Relaxed structures: MgZnSe2

In MgZnSe2, a fraction x of the Se atoms was replaced by Te. Every composition used one cell of 8 atoms with 4 of these sites, and the atoms and the lattice relaxed.

MgZnTeSe (R3m), relaxed in PBEsol:
{"group": "R3m", "cell": {"a": 4.233, "c": 21.143}, "sites": [["Mg", "3a", 0, 0, 0.4928], ["Se", "3a", 0, 0, 0.3714], ["Te", "3a", 0, 0, 0.8812], ["Zn", "3a", 0, 0, 0.0047]]}
